Relaxed structures: NbC

In NbC, one Nb atom in 16 was replaced by Na, Mg or Cu. All runs used one cell of 32 atoms, in which the atoms and the lattice relaxed.

NbC (Fm-3m), relaxed in HSEsol (our DFT code):
{"group": "Fm-3m", "cell": {"a": 4.432}, "sites": [["C", "4b", 0, 0, 0.5], ["Nb", "4a", 0, 0, 0]]}

Na substituting for Nb in NbC (Fm-3m), 1 in 16, relaxed in r2SCAN (our DFT code):
{"group": "Im-3m", "cell": {"a": 8.975}, "sites": [["C", "8c", 0.25, 0.25, 0.25], ["C", "12d", 0, 0.25, 0.5], ["C", "12e", 0, 0, 0.2565], ["Na", "2a", 0, 0, 0], ["Nb", "6b", 0, 0, 0.5], ["Nb", "24h", 0, 0.2472, 0.2472]]}

Na substituting for Nb in NbC (Fm-3m), 1 in 16, relaxed in PBEsol (our DFT code):
{"group": "Im-3m", "cell": {"a": 8.911}, "sites": [["C", "8c", 0.25, 0.25, 0.25], ["C", "12d", 0, 0.25, 0.5], ["C", "12e", 0, 0, 0.256], ["Na", "2a", 0, 0, 0], ["Nb", "6b", 0, 0, 0.5], ["Nb", "24h", 0, 0.2478, 0.2478]]}

Na substituting for Nb in NbC (Fm-3m), 1 in 16, relaxed in BEEF-vdW (VASP):
{"group": "Im-3m", "cell": {"a": 8.984}, "sites": [["C", "8c", 0.25, 0.25, 0.25], ["C", "12d", 0, 0.25, 0.5], ["C", "12e", 0, 0, 0.2561], ["Na", "2a", 0, 0, 0], ["Nb", "6b", 0, 0, 0.5], ["Nb", "24h", 0, 0.2478, 0.2478]]}

Na substituting for Nb in NbC (Fm-3m), 1 in 16, relaxed in r2SCAN+SOC (our DFT code):
{"group": "Im-3m", "cell": {"a": 8.974}, "sites": [["C", "8c", 0.25, 0.25, 0.25], ["C", "12d", 0, 0.25, 0.5], ["C", "12e", 0, 0, 0.2565], ["Na", "2a", 0, 0, 0], ["Nb", "6b", 0, 0, 0.5], ["Nb", "24h", 0, 0.2471, 0.2471]]}

Na substituting for Nb in NbC (Fm-3m), 1 in 16, relaxed in HSE06 (our DFT code):
{"group": "Im-3m", "cell": {"a": 8.917}, "sites": [["C", "8c", 0.25, 0.25, 0.25], ["C", "12d", 0, 0.25, 0.5], ["C", "12e", 0, 0, 0.2562], ["Na", "2a", 0, 0, 0], ["Nb", "6b", 0, 0, 0.5], ["Nb", "24h", 0, 0.2475, 0.2475]]}

Na substituting for Nb in NbC (Fm-3m), 1 in 16, relaxed in HSEsol (our DFT code):
{"group": "Im-3m", "cell": {"a": 8.875}, "sites": [["C", "8c", 0.25, 0.25, 0.25], ["C", "12d", 0, 0.25, 0.5], ["C", "12e", 0, 0, 0.256], ["Na", "2a", 0, 0, 0], ["Nb", "6b", 0, 0, 0.5], ["Nb", "24h", 0, 0.2476, 0.2476]]}

Mg substituting for Nb in NbC (Fm-3m), 1 in 16, relaxed in r2SCAN (our DFT code):
{"group": "Im-3m", "cell": {"a": 8.96}, "sites": [["C", "8c", 0.25, 0.25, 0.25], ["C", "12d", 0, 0.25, 0.5], ["C", "12e", 0, 0, 0.2516], ["Mg", "2a", 0, 0, 0], ["Nb", "6b", 0, 0, 0.5], ["Nb", "24h", 0, 0.2478, 0.2478]]}

Mg substituting for Nb in NbC (Fm-3m), 1 in 16, relaxed in PBEsol (our DFT code):
{"group": "Im-3m", "cell": {"a": 8.897}, "sites": [["C", "8c", 0.25, 0.25, 0.25], ["C", "12d", 0, 0.25, 0.5], ["C", "12e", 0, 0, 0.2515], ["Mg", "2a", 0, 0, 0], ["Nb", "6b", 0, 0, 0.5], ["Nb", "24h", 0, 0.2483, 0.2483]]}

Mg substituting for Nb in NbC (Fm-3m), 1 in 16, relaxed in BEEF-vdW (VASP):
{"group": "Im-3m", "cell": {"a": 8.968}, "sites": [["C", "8c", 0.25, 0.25, 0.25], ["C", "12d", 0, 0.25, 0.5], ["C", "12e", 0, 0, 0.2511], ["Mg", "2a", 0, 0, 0], ["Nb", "6b", 0, 0, 0.5], ["Nb", "24h", 0, 0.2483, 0.2483]]}

Mg substituting for Nb in NbC (Fm-3m), 1 in 16, relaxed in r2SCAN+SOC (our DFT code):
{"group": "Im-3m", "cell": {"a": 8.96}, "sites": [["C", "8c", 0.25, 0.25, 0.25], ["C", "12d", 0, 0.25, 0.5], ["C", "12e", 0, 0, 0.2516], ["Mg", "2a", 0, 0, 0], ["Nb", "6b", 0, 0, 0.5], ["Nb", "24h", 0, 0.2478, 0.2478]]}

Mg substituting for Nb in NbC (Fm-3m), 1 in 16, relaxed in HSE06 (our DFT code):
{"group": "Im-3m", "cell": {"a": 8.904}, "sites": [["C", "8c", 0.25, 0.25, 0.25], ["C", "12d", 0, 0.25, 0.5], ["C", "12e", 0, 0, 0.2517], ["Mg", "2a", 0, 0, 0], ["Nb", "6b", 0, 0, 0.5], ["Nb", "24h", 0, 0.248, 0.248]]}

Mg substituting for Nb in NbC (Fm-3m), 1 in 16, relaxed in HSEsol (our DFT code):
{"group": "Im-3m", "cell": {"a": 8.862}, "sites": [["C", "8c", 0.25, 0.25, 0.25], ["C", "12d", 0, 0.25, 0.5], ["C", "12e", 0, 0, 0.2517], ["Mg", "2a", 0, 0, 0], ["Nb", "6b", 0, 0, 0.5], ["Nb", "24h", 0, 0.2481, 0.2481]]}

Cu substituting for Nb in NbC (Fm-3m), 1 in 16, relaxed in r2SCAN (our DFT code):
{"group": "Im-3m", "cell": {"a": 8.952}, "sites": [["C", "8c", 0.25, 0.25, 0.25], ["C", "12d", 0, 0.25, 0.5], ["C", "12e", 0, 0, 0.2519], ["Cu", "2a", 0, 0, 0], ["Nb", "6b", 0, 0, 0.5], ["Nb", "24h", 0, 0.2478, 0.2478]]}

Cu substituting for Nb in NbC (Fm-3m), 1 in 16, relaxed in PBEsol (our DFT code):
{"group": "Im-3m", "cell": {"a": 8.887}, "sites": [["C", "8c", 0.25, 0.25, 0.25], ["C", "12d", 0, 0.25, 0.5], ["C", "12e", 0, 0, 0.2508], ["Cu", "2a", 0, 0, 0], ["Nb", "6b", 0, 0, 0.5], ["Nb", "24h", 0, 0.2484, 0.2484]]}

Cu substituting for Nb in NbC (Fm-3m), 1 in 16, relaxed in BEEF-vdW (VASP):
{"group": "Im-3m", "cell": {"a": 8.961}, "sites": [["C", "8c", 0.25, 0.25, 0.25], ["C", "12d", 0, 0.25, 0.5], ["C", "12e", 0, 0, 0.2518], ["Cu", "2a", 0, 0, 0], ["Nb", "6b", 0, 0, 0.5], ["Nb", "24h", 0, 0.2481, 0.2481]]}

Cu substituting for Nb in NbC (Fm-3m), 1 in 16, relaxed in r2SCAN+SOC (our DFT code):
{"group": "Im-3m", "cell": {"a": 8.952}, "sites": [["C", "8c", 0.25, 0.25, 0.25], ["C", "12d", 0, 0.25, 0.5], ["C", "12e", 0, 0, 0.252], ["Cu", "2a", 0, 0, 0], ["Nb", "6b", 0, 0, 0.5], ["Nb", "24h", 0, 0.2477, 0.2477]]}

Cu substituting for Nb in NbC (Fm-3m), 1 in 16, relaxed in HSE06 (our DFT code):
{"group": "Im-3m", "cell": {"a": 8.899}, "sites": [["C", "8c", 0.25, 0.25, 0.25], ["C", "12d", 0, 0.25, 0.5], ["C", "12e", 0, 0, 0.253], ["Cu", "2a", 0, 0, 0], ["Nb", "6b", 0, 0, 0.5], ["Nb", "24h", 0, 0.2476, 0.2476]]}

Cu substituting for Nb in NbC (Fm-3m), 1 in 16, relaxed in HSEsol (our DFT code):
{"group": "Im-3m", "cell": {"a": 8.855}, "sites": [["C", "8c", 0.25, 0.25, 0.25], ["C", "12d", 0, 0.25, 0.5], ["C", "12e", 0, 0, 0.2525], ["Cu", "2a", 0, 0, 0], ["Nb", "6b", 0, 0, 0.5], ["Nb", "24h", 0, 0.2477, 0.2477]]}
